Trigonal KNaTeCl6 from first principles

This crystal was derived from KNaTeBr6 (P312) by replacing Br by Cl.

We optimised the atoms and lattice with plane-wave r2SCAN in our DFT code, keeping the symmetry. We then ran the hybrid HSE06 (our DFT code) on the result. For comparison we relaxed it with PBEsol (our DFT code).

Computing times, on virtual CPUs of a shared AMD EPYC server
Method | k-points | One run
r2SCAN (our DFT code) | 4×4×4 | 41 s on 1 CPU
PBEsol (our DFT code) | 4×4×4 | 23 s on 1 CPU
r2SCAN+D3(BJ)-ATM (our DFT code) | 4×4×4 | 26 s on 1 CPU
rMS-RPBEl (VASP) | 4×4×4 | not given
DD-r2SCANH (VASP) | 2×2×2 | not given
HSE06 (our DFT code) | 2×2×2 | 43 s on 1 CPU
One run is the wall time to compute the 9-atom cell from scratch, at fixed geometry with those k-points, plus any analysis of its bands, orbitals and charges, which differs between methods. One run of DD-r2SCANH (VASP) leaves out the run for its permittivity.

Spin-orbit coupling is left out of the properties listed below, though the crystal holds Te.

The crystal is trigonal (P312). Its primitive cell in extended XYZ format, in Å:
9
Lattice="3.489 6.0432 0 3.489 -6.0432 0 0 0 -6.6746" pbc="T T T"
Na 3.489 -2.014 -3.337
K 0 0 0
Cl 1.401 2.13 -4.815
Cl 4.633 3.765 -4.815
Cl 4.433 0.148 -4.815
Cl 5.577 2.13 -1.859
Cl 2.345 3.765 -1.859
Cl 2.545 0.148 -1.859
Te 3.489 2.014 -3.337

K has 6 Cl at 3.16 Å; Na has 6 Cl at 2.78 Å; Te has 6 Cl at 2.56 Å.

Property | Method and value
Band gap (eV) | r2SCAN gives 3.36, HSE06 gives 3.88, PBEsol gives 3.10
Formation energy (eV/atom) | r2SCAN gives −1.384, PBEsol gives −1.258
Volume per atom (Å³) | r2SCAN gives 31.27, PBEsol gives 31.11
Bulk modulus (GPa) | PBEsol gives 11
Mean electronic permittivity | r2SCAN gives 2.88, PBEsol gives 2.99
Shear modulus (GPa) | PBEsol gives 4

In r2SCAN the gap is nearly direct; the valence edge is mainly Cl p; the conduction edge is mainly Te p and Cl p. rMS-RPBEl in the program VASP disagrees on the volume per atom, giving 36.06 Å³. The hybrid DD-r2SCANH in the program VASP disagrees on the band gap, giving 5.28 eV.

At 0 K, r2SCAN finds a vibration that is very soft or unstable.